Computed properties of Ba4Sn2Bi5 (P2/m)

The starting structure is a calculated one from the Alexandria database (agm003367075).

The geometry is from r2SCAN (our DFT code, 500 eV cutoff) under symmetry constraints. Single-point runs followed with the hybrid HSE06 (our DFT code). Values from PBEsol (our DFT code) and the machine-learned potential PET-OMat-S follow a separate relaxation.

Computing times, on virtual CPUs of a shared Intel Xeon server
Method | k-points | One run
r2SCAN (our DFT code) | 4×7×4 | 3.4 min on 2 CPUs
r2SCAN (VASP) | 4×7×4 | not given
PBEsol (our DFT code) | 4×7×4 | 3.4 min on 1 CPU
r2SCAN+SOC (our DFT code) | 4×7×4 | 9 min on 6 CPUs
HSE06 (our DFT code) | 4×7×4 | 5.6 min on 8 CPUs
HISS (our DFT code) | 4×7×4 | 7.2 min on 8 CPUs
PET-OMat-S | n/a | under 1 s on 1 CPU
One run is the wall time to compute the 11-atom cell from scratch, at fixed geometry with those k-points, plus any analysis of its bands, orbitals and charges, which differs between methods.

HSE06 tends to make a metal's bands too wide and its moments too large, so a GGA is often nearer to measurement. The density of states is a broadened average over interpolated bands, and can be 20% or more from the value at the Fermi level itself.

data_Ba4Sn2Bi5
_symmetry_space_group_name_H-M 'P2/m'
_symmetry_Int_Tables_number 10
_cell_length_a 8.274
_cell_length_b 5.159
_cell_length_c 9.914
_cell_angle_alpha 90
_cell_angle_beta 95.42
_cell_angle_gamma 90
loop_
_atom_site_label
_atom_site_fract_x
_atom_site_fract_y
_atom_site_fract_z
Sn1 0.4166 0.5 0.3672
Ba1 0.254 0 0.5988
Ba2 0.2717 0 0.1235
Bi1 0 0.5 0
Bi2 0.0501 0.5 0.3363
Bi3 0.6413 0.5 0.1286

Property | r2SCAN | HSE06 | PBEsol | PET-OMat-S
Formation energy (eV/atom) | −0.797 | n/a | −0.718 | −0.657
Volume per atom (Å³) | 38.30 | n/a | 36.52 | 39.06
Bulk modulus (GPa) | n/a | n/a | n/a | 29
Density of states within 0.4 eV of E_F (states/eV per atom) | 0.45 | 0.40 | 0.48 | n/a

It has no band gap in r2SCAN, and the states at the Fermi level are mainly Bi p and Sn p. It has none in HSE06 or HISS either.

At 0 K, PET-OMat-S finds a vibration that is very soft or unstable.